Relaxed structures: CdS

Biaxial strain was applied to CdS in the (0001) plane. Positive strain is tensile. The atoms and the rest of the lattice relaxed, so that the only stress is the imposed one.

CdS (P63mc), relaxed in PBEsol (VASP):
{"group": "P6_3mc", "cell": {"a": 4.13, "c": 6.721}, "sites": [["Cd", "2b", "1/3", "2/3", 0.0003], ["S", "2b", "1/3", "2/3", 0.3767]]}

CdS (P63mc), relaxed in MS2 (VASP):
{"group": "P6_3mc", "cell": {"a": 4.166, "c": 6.777}, "sites": [["Cd", "2b", "1/3", "2/3", 0.0003], ["S", "2b", "1/3", "2/3", 0.3767]]}

CdS (P63mc), +0.5% biaxial strain in the (0001) plane, relaxed in PBEsol (VASP):
{"group": "P6_3mc", "cell": {"a": 4.15, "c": 6.689}, "sites": [["Cd", "2b", "1/3", "2/3", 0.9991], ["S", "2b", "1/3", "2/3", 0.3779]]}

CdS (P63mc), +0.5% biaxial strain in the (0001) plane, relaxed in PBE (Quantum ESPRESSO):
{"group": "P6_3mc", "cell": {"a": 4.215, "c": 6.794}, "sites": [["Cd", "2b", "1/3", "2/3", 0.9991], ["S", "2b", "1/3", "2/3", 0.3779]]}

CdS (P63mc), +0.5% biaxial strain in the (0001) plane, relaxed in MS2 (VASP):
{"group": "P6_3mc", "cell": {"a": 4.187, "c": 6.74}, "sites": [["Cd", "2b", "1/3", "2/3", 0.999], ["S", "2b", "1/3", "2/3", 0.378]]}

CdS (P63mc), +0.5% biaxial strain in the (0001) plane, relaxed in PBE+D3(BJ) (SIESTA):
{"group": "P6_3mc", "cell": {"a": 4.154, "c": 6.685}, "sites": [["Cd", "2b", "1/3", "2/3", 0.9989], ["S", "2b", "1/3", "2/3", 0.3781]]}

CdS (P63mc), +1% biaxial strain in the (0001) plane, relaxed in PBEsol (VASP):
{"group": "P6_3mc", "cell": {"a": 4.171, "c": 6.657}, "sites": [["Cd", "2b", "1/3", "2/3", 0.998], ["S", "2b", "1/3", "2/3", 0.379]]}

CdS (P63mc), +1% biaxial strain in the (0001) plane, relaxed in MS2 (VASP):
{"group": "P6_3mc", "cell": {"a": 4.208, "c": 6.704}, "sites": [["Cd", "2b", "1/3", "2/3", 0.9977], ["S", "2b", "1/3", "2/3", 0.3793]]}

CdS (P63mc), +1% biaxial strain in the (0001) plane, relaxed in PBE+D3(BJ) (SIESTA):
{"group": "P6_3mc", "cell": {"a": 4.174, "c": 6.651}, "sites": [["Cd", "2b", "1/3", "2/3", 0.9976], ["S", "2b", "1/3", "2/3", 0.3794]]}

CdS (P63mc), +1.5% biaxial strain in the (0001) plane, relaxed in PBEsol (VASP):
{"group": "P6_3mc", "cell": {"a": 4.192, "c": 6.624}, "sites": [["Cd", "2b", "1/3", "2/3", 0.9968], ["S", "2b", "1/3", "2/3", 0.3802]]}

CdS (P63mc), +1.5% biaxial strain in the (0001) plane, relaxed in MS2 (VASP):
{"group": "P6_3mc", "cell": {"a": 4.229, "c": 6.671}, "sites": [["Cd", "2b", "1/3", "2/3", 0.9966], ["S", "2b", "1/3", "2/3", 0.3804]]}

CdS (P63mc), +1.5% biaxial strain in the (0001) plane, relaxed in PBE+D3(BJ) (SIESTA):
{"group": "P6_3mc", "cell": {"a": 4.195, "c": 6.618}, "sites": [["Cd", "2b", "1/3", "2/3", 0.9964], ["S", "2b", "1/3", "2/3", 0.3806]]}

CdS (P63mc), +1.5% biaxial strain in the (0001) plane, other dimensions held, relaxed in PBEsol (VASP):
{"group": "P6_3mc", "cell": {"a": 4.192, "c": 6.721}, "sites": [["Cd", "2b", "1/3", "2/3", 0.9986], ["S", "2b", "1/3", "2/3", 0.3784]]}

CdS (P63mc), +1.5% biaxial strain in the (0001) plane, other dimensions held, relaxed in MS2 (VASP):
{"group": "P6_3mc", "cell": {"a": 4.229, "c": 6.777}, "sites": [["Cd", "2b", "1/3", "2/3", 0.9985], ["S", "2b", "1/3", "2/3", 0.3785]]}

CdS (P63mc), +1.5% biaxial strain in the (0001) plane, other dimensions held, relaxed in PBE+D3(BJ) (SIESTA):
{"group": "P6_3mc", "cell": {"a": 4.195, "c": 6.717}, "sites": [["Cd", "2b", "1/3", "2/3", 0.9983], ["S", "2b", "1/3", "2/3", 0.3787]]}
